Relaxed structures: MgTiCu4

In MgTiCu4, one Ti atom in 4 was replaced by Zr or Hf. All runs used one cell of 24 atoms, in which the atoms and the lattice relaxed.

MgTiCu4 (F-43m), relaxed in r2SCAN+SOC:
{"group": "F-43m", "cell": {"a": 6.875}, "sites": [["Cu", "16e", 0.125, 0.125, 0.625], ["Mg", "4a", 0, 0, 0], ["Ti", "4c", 0.25, 0.25, 0.25]]}

Zr substituting for Ti in MgTiCu4 (F-43m), 1 in 4, relaxed in r2SCAN:
{"group": "P-43m", "cell": {"a": 6.908}, "sites": [["Cu", "4e", 0.1248, 0.1248, 0.8752], ["Cu", "12i", 0.1226, 0.3738, 0.6262], ["Mg", "4e", 0.2456, 0.2456, 0.2456], ["Ti", "3d", 0, 0, 0.5], ["Zr", "1b", 0.5, 0.5, 0.5]]}

Zr substituting for Ti in MgTiCu4 (F-43m), 1 in 4, relaxed in PBEsol:
{"group": "P-43m", "cell": {"a": 6.877}, "sites": [["Cu", "4e", 0.1248, 0.1248, 0.8752], ["Cu", "12i", 0.1229, 0.3739, 0.6261], ["Mg", "4e", 0.2458, 0.2458, 0.2458], ["Ti", "3d", 0, 0, 0.5], ["Zr", "1b", 0.5, 0.5, 0.5]]}

Zr substituting for Ti in MgTiCu4 (F-43m), 1 in 4, relaxed in r2SCAN+SOC:
{"group": "P-43m", "cell": {"a": 6.908}, "sites": [["Cu", "4e", 0.1248, 0.1248, 0.8752], ["Cu", "12i", 0.1226, 0.3738, 0.6262], ["Mg", "4e", 0.2456, 0.2456, 0.2456], ["Ti", "3d", 0, 0, 0.5], ["Zr", "1b", 0.5, 0.5, 0.5]]}

Hf substituting for Ti in MgTiCu4 (F-43m), 1 in 4, relaxed in r2SCAN:
{"group": "P-43m", "cell": {"a": 6.9}, "sites": [["Cu", "4e", 0.125, 0.125, 0.875], ["Cu", "12i", 0.1238, 0.3745, 0.6255], ["Hf", "1b", 0.5, 0.5, 0.5], ["Mg", "4e", 0.2459, 0.2459, 0.2459], ["Ti", "3d", 0, 0, 0.5]]}

Hf substituting for Ti in MgTiCu4 (F-43m), 1 in 4, relaxed in PBEsol:
{"group": "P-43m", "cell": {"a": 6.87}, "sites": [["Cu", "4e", 0.125, 0.125, 0.875], ["Cu", "12i", 0.1239, 0.3745, 0.6255], ["Hf", "1b", 0.5, 0.5, 0.5], ["Mg", "4e", 0.2459, 0.2459, 0.2459], ["Ti", "3d", 0, 0, 0.5]]}

Hf substituting for Ti in MgTiCu4 (F-43m), 1 in 4, relaxed in r2SCAN+SOC:
{"group": "P-43m", "cell": {"a": 6.899}, "sites": [["Cu", "4e", 0.125, 0.125, 0.875], ["Cu", "12i", 0.1239, 0.3745, 0.6255], ["Hf", "1b", 0.5, 0.5, 0.5], ["Mg", "4e", 0.246, 0.246, 0.246], ["Ti", "3d", 0, 0, 0.5]]}
